Relaxed structures: Cu2ZnGeS3Te

Shear strain was applied to Cu2ZnGeS3Te between [001] and [010]. The strain is the decrease of the right angle between them, in hundredths of a radian. Indices refer to the conventional cell of the ordered crystal (Cm). Only the atoms relaxed in the strained cells.

Cu2ZnGeS3Te (Cm), relaxed in HSE06 (our DFT code):
{"group": "Cm", "cell": {"a": 7.837, "b": 7.678, "c": 6.742, "beta": 124.81}, "sites": [["Cu", "4b", 0.0001, 0.2204, 0.9998], ["Ge", "2a", 0.4699, 0.5, 0.4674], ["S", "2a", 0.3597, 0.5, 0.7112], ["S", "4b", 0.3588, 0.2624, 0.2221], ["Te", "2a", 0.3658, 0, 0.7442], ["Zn", "2a", 0.4928, 0, 0.4584]]}

Cu2ZnGeS3Te (Cm), relaxed in LDA (VASP):
{"group": "Cm", "cell": {"a": 7.676, "b": 7.561, "c": 6.593, "beta": 124.99}, "sites": [["Cu", "4b", 0.0012, 0.22, 0.0007], ["Ge", "2a", 0.4682, 0.5, 0.4677], ["S", "2a", 0.3592, 0.5, 0.7231], ["S", "4b", 0.3555, 0.2563, 0.2132], ["Te", "2a", 0.3733, 0, 0.7503], ["Zn", "2a", 0.492, 0, 0.4562]]}

Cu2ZnGeS3Te (Cm), relaxed in N12 (VASP):
{"group": "Cm", "cell": {"a": 7.748, "b": 7.61, "c": 6.664, "beta": 124.9}, "sites": [["Cu", "4b", 0.0001, 0.2203, 0.9998], ["Ge", "2a", 0.469, 0.5, 0.4667], ["S", "2a", 0.3599, 0.5, 0.7146], ["S", "4b", 0.3577, 0.2604, 0.2192], ["Te", "2a", 0.3693, 0, 0.7475], ["Zn", "2a", 0.4923, 0, 0.4582]]}

Cu2ZnGeS3Te (Cm), relaxed in HISS+SOC (our DFT code):
{"group": "Cm", "cell": {"a": 7.797, "b": 7.626, "c": 6.725, "beta": 124.71}, "sites": [["Cu", "4b", 0.5, 0.2797, 0.9998], ["Ge", "2a", 0.47, 0.5, 0.4673], ["S", "2a", 0.3586, 0.5, 0.7078], ["S", "4b", 0.36, 0.2628, 0.2246], ["Te", "2a", 0.3647, 0, 0.7424], ["Zn", "2a", 0.4929, 0, 0.4587]]}

Cu2ZnGeS3Te (Cm), +1.5% shear strain between [001] and [010], relaxed in HSE06 (our DFT code):
8
Lattice="2.2155 -3.8214 3.2119 2.2735 3.8549 3.2117 -6.7432 -0.0501 0.0183" pbc="T T T"
S 0.094 -2.02 2.309
S 0.132 2.009 2.31
Te -3.377 -0.032 2.363
Cu 2.226 -2.124 3.215
Zn -0.88 0.001 3.173
Cu -4.476 2.12 3.231
S -0.936 -0.01 5.534
Ge 1.202 0.013 6.238

Cu2ZnGeS3Te (Cm), +1.5% shear strain between [001] and [010], relaxed in PBEsol (our DFT code):
8
Lattice="2.1893 -3.793 3.1688 2.2464 3.8262 3.1688 -6.6369 -0.0498 -0.0002" pbc="T T T"
S 0.139 -1.965 2.254
S 0.175 1.963 2.255
Te -3.328 -0.036 2.356
Zn -0.847 0.005 3.117
Cu 2.198 -2.118 3.18
Cu 2.238 2.156 3.176
S -0.975 -0.015 5.449
Ge 1.192 0.017 6.136

Cu2ZnGeS3Te (Cm), +1.5% shear strain between [001] and [010], relaxed in r2SCAN (our DFT code):
8
Lattice="2.2027 -3.8122 3.1893 2.2604 3.8456 3.1892 -6.695 -0.05 0.0116" pbc="T T T"
S 0.117 -1.992 2.281
S 0.153 1.986 2.282
Te -3.354 -0.034 2.363
Zn -0.865 0.002 3.145
Cu 2.213 -2.124 3.195
Cu -4.441 2.116 3.204
S -0.964 -0.013 5.493
Ge 1.195 0.015 6.184

Cu2ZnGeS3Te (Cm), +1.5% shear strain between [001] and [010], relaxed in LDA (VASP):
8
Lattice="2.1737 -3.7639 3.1435 2.2305 3.7969 3.1435 -6.593 -0.0494 0.002" pbc="T T T"
S 0.142 -1.939 2.234
S 0.177 1.936 2.236
Te -3.302 -0.036 2.349
Zn -0.84 0.004 3.094
Cu 2.222 2.136 3.148
Cu 2.183 -2.097 3.153
S -0.984 -0.015 5.404
Ge 1.18 0.017 6.088

Cu2ZnGeS3Te (Cm), +1.5% shear strain between [001] and [010], relaxed in N12 (VASP):
8
Lattice="2.193 -3.7881 3.1736 2.2504 3.8213 3.1735 -6.6642 -0.0497 0.0108" pbc="T T T"
S 0.111 -1.985 2.272
S 0.146 1.977 2.273
Te -3.341 -0.033 2.352
Zn -0.866 0.001 3.129
Cu 2.203 -2.108 3.175
Cu -4.421 2.101 3.184
S -0.942 -0.012 5.465
Ge 1.195 0.014 6.155

Cu2ZnGeS3Te (Cm), +1.5% shear strain between [001] and [010], relaxed in HISS+SOC (our DFT code):
8
Lattice="2.2047 -3.7962 3.1956 2.2626 3.8295 3.1954 -6.7256 -0.0498 0.0287" pbc="T T T"
S 0.078 -2.011 2.307
S 0.116 1.998 2.307
Te -3.364 -0.031 2.352
Cu 2.214 -2.109 3.197
Zn -0.883 -0.001 3.163
Cu -4.47 2.107 3.223
S -0.925 -0.009 5.507
Ge 1.19 0.012 6.212

Cu2ZnGeS3Te (Cm), +3% shear strain between [001] and [010], relaxed in HSE06 (our DFT code):
8
Lattice="2.1865 -3.8046 3.2119 2.3026 3.8717 3.2116 -6.7432 -0.1003 0.0183" pbc="T T T"
S 0.075 -2.025 2.309
S 0.15 2.003 2.31
Te -3.376 -0.064 2.363
Cu 2.205 -2.101 3.216
Zn -0.879 0.001 3.173
Cu -4.455 2.092 3.23
S -0.936 -0.02 5.534
Ge 1.201 0.026 6.238

Cu2ZnGeS3Te (Cm), +3% shear strain between [001] and [010], relaxed in PBEsol (our DFT code):
8
Lattice="2.1607 -3.7763 3.1688 2.275 3.8429 3.1688 -6.6369 -0.0996 -0.0002" pbc="T T T"
S 0.121 -1.967 2.253
S 0.193 1.961 2.256
Te -3.328 -0.071 2.356
Zn -0.846 0.008 3.116
Cu 2.179 -2.099 3.182
Cu -4.378 2.076 3.174
S -0.976 -0.029 5.448
Ge 1.191 0.032 6.136

Cu2ZnGeS3Te (Cm), +3% shear strain between [001] and [010], relaxed in r2SCAN (our DFT code):
8
Lattice="2.1739 -3.7955 3.1893 2.2892 3.8623 3.1891 -6.695 -0.1001 0.0116" pbc="T T T"
S 0.1 -1.996 2.28
S 0.171 1.983 2.282
Te -3.353 -0.067 2.363
Zn -0.864 0.004 3.145
Cu 2.192 -2.103 3.197
Cu -4.421 2.087 3.203
S -0.964 -0.025 5.493
Ge 1.195 0.029 6.185

Cu2ZnGeS3Te (Cm), +3% shear strain between [001] and [010], relaxed in LDA (VASP):
8
Lattice="2.1454 -3.7474 3.1435 2.2589 3.8135 3.1435 -6.593 -0.0988 0.002" pbc="T T T"
S 0.125 -1.941 2.233
S 0.195 1.935 2.237
Te -3.302 -0.071 2.349
Zn -0.84 0.008 3.094
Cu -4.351 2.057 3.149
Cu 2.163 -2.078 3.156
S -0.984 -0.029 5.403
Ge 1.179 0.033 6.088

Cu2ZnGeS3Te (Cm), +3% shear strain between [001] and [010], relaxed in N12 (VASP):
8
Lattice="2.1643 -3.7714 3.1736 2.2791 3.8379 3.1734 -6.6642 -0.0994 0.0108" pbc="T T T"
S 0.093 -1.989 2.272
S 0.164 1.974 2.273
Te -3.34 -0.065 2.352
Zn -0.866 0.003 3.13
Cu 2.183 -2.087 3.176
Cu -4.401 2.073 3.184
S -0.942 -0.024 5.465
Ge 1.195 0.028 6.155

Cu2ZnGeS3Te (Cm), +3% shear strain between [001] and [010], relaxed in HISS+SOC (our DFT code):
8
Lattice="2.1757 -3.7795 3.1958 2.2916 3.8461 3.1953 -6.7256 -0.0996 0.0287" pbc="T T T"
S 0.06 -2.018 2.306
S 0.135 1.991 2.308
Te -3.364 -0.061 2.352
Cu 2.193 -2.086 3.199
Zn -0.883 -0.001 3.163
Cu -4.449 2.081 3.223
S -0.925 -0.017 5.507
Ge 1.19 0.024 6.212

Cu2ZnGeS3Te (Cm), +4.5% shear strain between [001] and [010], relaxed in HSE06 (our DFT code):
8
Lattice="2.1574 -3.7879 3.212 2.3316 3.8884 3.2116 -6.7432 -0.1504 0.0183" pbc="T T T"
S 0.057 -2.031 2.308
S 0.169 1.998 2.311
Te -3.376 -0.097 2.362
Cu 2.183 -2.079 3.219
Zn -0.88 0.002 3.173
Cu -4.432 2.065 3.229
S -0.936 -0.03 5.533
Ge 1.201 0.039 6.238

Cu2ZnGeS3Te (Cm), +4.5% shear strain between [001] and [010], relaxed in PBEsol (our DFT code):
8
Lattice="2.1321 -3.7597 3.1688 2.3036 3.8595 3.1688 -6.6369 -0.1493 -0.0002" pbc="T T T"
S 0.103 -1.969 2.252
S 0.211 1.96 2.257
Te -3.327 -0.107 2.356
Zn -0.845 0.013 3.116
Cu 2.158 -2.079 3.185
Cu -4.357 2.047 3.173
S -0.976 -0.043 5.448
Ge 1.19 0.048 6.137

Cu2ZnGeS3Te (Cm), +4.5% shear strain between [001] and [010], relaxed in r2SCAN (our DFT code):
8
Lattice="2.1451 -3.7788 3.1894 2.318 3.8791 3.1891 -6.695 -0.1501 0.0116" pbc="T T T"
S 0.082 -1.998 2.28
S 0.189 1.981 2.283
Te -3.353 -0.101 2.362
Zn -0.864 0.007 3.144
Cu 2.173 -2.083 3.2
Cu -4.4 2.058 3.203
S -0.964 -0.039 5.492
Ge 1.193 0.044 6.184

Cu2ZnGeS3Te (Cm), +4.5% shear strain between [001] and [010], relaxed in LDA (VASP):
8
Lattice="2.117 -3.7309 3.1435 2.2873 3.83 3.1435 -6.593 -0.1482 0.002" pbc="T T T"
S 0.107 -1.943 2.232
S 0.213 1.933 2.238
Te -3.301 -0.106 2.349
Zn -0.839 0.012 3.094
Cu -4.331 2.027 3.148
Cu 2.144 -2.058 3.158
S -0.985 -0.044 5.402
Ge 1.178 0.049 6.089

Cu2ZnGeS3Te (Cm), +4.5% shear strain between [001] and [010], relaxed in N12 (VASP):
8
Lattice="2.1356 -3.7548 3.1736 2.3078 3.8545 3.1734 -6.6642 -0.1491 0.0108" pbc="T T T"
S 0.074 -1.995 2.271
S 0.182 1.969 2.274
Te -3.34 -0.097 2.352
Zn -0.866 0.003 3.128
Cu 2.162 -2.065 3.179
Cu -4.379 2.047 3.183
S -0.941 -0.034 5.464
Ge 1.194 0.041 6.156

Cu2ZnGeS3Te (Cm), +4.5% shear strain between [001] and [010], relaxed in HISS+SOC (our DFT code):
8
Lattice="2.1468 -3.7629 3.1959 2.3205 3.8628 3.1951 -6.7256 -0.1495 0.0287" pbc="T T T"
S 0.04 -2.025 2.306
S 0.154 1.985 2.308
Te -3.363 -0.092 2.352
Cu 2.172 -2.062 3.2
Zn -0.882 -0.001 3.163
Cu -4.429 2.055 3.222
S -0.925 -0.026 5.507
Ge 1.19 0.036 6.213
